Relaxed structures: CaAgAs

In CaAgAs, a fraction x of the As atoms was replaced by P. Every composition used one cell of 9 atoms with 3 of these sites, and the atoms and the lattice relaxed.

CaAgAs (P-62m), relaxed in revTPSS (VASP):
{"group": "P-62m", "cell": {"a": 7.149, "c": 4.282}, "sites": [["Ag", "3f", 0, 0.2463, 0], ["As", "1b", 0, 0, 0.5], ["As", "2c", "1/3", "2/3", 0], ["Ca", "3g", 0, 0.5852, 0.5]]}

CaAgAs (P-62m), relaxed in LDA (CP2K):
{"group": "P-62m", "cell": {"a": 7.037, "c": 4.2}, "sites": [["Ag", "3f", 0, 0.2503, 0], ["As", "1b", 0, 0, 0.5], ["As", "2c", "1/3", "2/3", 0], ["Ca", "3g", 0, 0.5864, 0.5]]}

Ca3Ag3As2P (P-62m), relaxed in r2SCAN (VASP):
{"group": "P-62m", "cell": {"a": 7.157, "c": 4.249}, "sites": [["Ag", "3f", 0, 0.2444, 0], ["As", "2c", "1/3", "2/3", 0], ["Ca", "3g", 0, 0.592, 0.5], ["P", "1b", 0, 0, 0.5]]}

Ca3Ag3As2P (P-62m), relaxed in revTPSS (VASP):
{"group": "P-62m", "cell": {"a": 7.104, "c": 4.242}, "sites": [["Ag", "3f", 0, 0.2419, 0], ["As", "2c", "1/3", "2/3", 0], ["Ca", "3g", 0, 0.5909, 0.5], ["P", "1b", 0, 0, 0.5]]}

Ca3Ag3As2P (P-62m), relaxed in LDA (CP2K):
{"group": "P-62m", "cell": {"a": 6.986, "c": 4.16}, "sites": [["Ag", "3f", 0, 0.245, 0], ["As", "2c", "1/3", "2/3", 0], ["Ca", "3g", 0, 0.5907, 0.5], ["P", "1b", 0, 0, 0.5]]}

Ca3Ag3AsP2 (P-6), relaxed in r2SCAN (VASP):
{"group": "P-6", "cell": {"a": 7.095, "c": 4.219}, "sites": [["Ag", "3j", 0.0076, 0.2519, 0], ["As", "1e", "2/3", "1/3", 0], ["Ca", "3k", 0.0033, 0.5914, 0.5], ["P", "1b", 0, 0, 0.5], ["P", "1c", "1/3", "2/3", 0]]}

Ca3Ag3AsP2 (P-6), relaxed in LDA (CP2K):
{"group": "P-6", "cell": {"a": 6.924, "c": 4.135}, "sites": [["Ag", "3j", 0.0073, 0.2521, 0], ["As", "1e", "2/3", "1/3", 0], ["Ca", "3k", 0.0029, 0.5902, 0.5], ["P", "1b", 0, 0, 0.5], ["P", "1c", "1/3", "2/3", 0]]}

CaAgP (P-62m), relaxed in LDA (CP2K):
{"group": "P-62m", "cell": {"a": 6.864, "c": 4.109}, "sites": [["Ag", "3f", 0, 0.2516, 0], ["Ca", "3g", 0, 0.5872, 0.5], ["P", "1b", 0, 0, 0.5], ["P", "2c", "1/3", "2/3", 0]]}
